Orthorhombic Mn3HgS4 from first principles

Mn3HgS4 was modelled from Cd3HgTe4 (Pmm2; itself made from CdTe by substitution) by replacing Te by S, then replacing Cd by Mn.

Structure relaxed by HSE06 in the program VASP. Also run on that structure: PBEsol+SOC (VASP). Relaxed separately: r2SCAN (VASP) and the machine-learned potential PET-OMat-S.

Computing times, on virtual CPUs of a shared Intel Xeon server
Method | k-points | One run
HSE06 (VASP) | 3×2×2 | not given
r2SCAN (VASP) | 10×5×7 | not given
PBEsol+SOC (VASP) | 10×5×7 | not given
SCAN (VASP) | 10×5×7 | not given
HSE12s (VASP) | 5×3×4 | not given
PET-OMat-S | n/a | under 1 s on 1 CPU
PBEsol+DMFT (w2dynamics) | 8×6×4 | 14 min on 8 CPUs
One run is the wall time to compute the 8-atom cell from scratch, at fixed geometry with those k-points, plus any analysis of its bands, orbitals and charges, which differs between methods. Semilocal runs correct the energies, forces and stresses of HSE06 (VASP) for a coarse k-mesh, and a single run's time leaves them out. DMFT's k-points and times are for primitive cells, which can have fewer atoms, and one run covers its bands and all the iterations of its loop.

The formation energy's elemental references include antiferromagnetic fcc Mn and the S8 molecule. The HSE06 k-mesh is coarse, which can put its gap about 0.1 eV off. Bulk Mn3HgS4 was computed with parallel spins. At its relaxed geometry under PBEsol, one antiparallel start ends about 265 meV per magnetic atom lower, so the moment, gap and stability given are not the ground state's.

The crystal is orthorhombic (Pmm2). Its primitive cell in POSCAR format:
Mn3HgS4
1.0
4.0702 0 0
0 8.1078 0
0 0 5.7078
Mn S Hg
3 4 1
Direct
0 0 0.9971
0.5 0.2458 0.4996
0.5 0.7542 0.4996
0.5 0 0.7537
0 0.2403 0.2585
0.5 0.5 0.7298
0 0.7597 0.2585
0 0.5 0.0033

Property | Method and value
Band gap (eV) | HSE06 gives 1.49, r2SCAN gives 0.57, PBEsol+SOC gives 0.04
Formation energy (eV/atom) | HSE06 gives −0.911, r2SCAN gives −0.844, PET-OMat-S gives −0.437
Spin moment per atom (μB) | HSE06 gives 1.88, r2SCAN gives 1.88, PBEsol+SOC gives 1.87
Volume per atom (Å³) | HSE06 gives 23.54, r2SCAN gives 23.20, PET-OMat-S gives 23.40
Bulk modulus (GPa) | PET-OMat-S gives 56

In HSE06 the valence edge is mainly S p and Mn d; the conduction edge is mainly S s, Hg s and Mn s. Dynamical mean-field theory (PBEsol+DMFT in w2dynamics; U = 6 eV and J = 0.76 eV on Mn d; a static U of 3 eV on S p) describes the paramagnet at 600 K. Such results depend on U and J, and a gap is typically 0.6 eV off. The paramagnet is an insulator, whose gap is set by a wide band with few states. It has a gap of about 1.6 eV and unscreened d moments of up to 4.8 μB.

At 0 K, PET-OMat-S finds no imaginary vibration in a supercell of 32 atoms.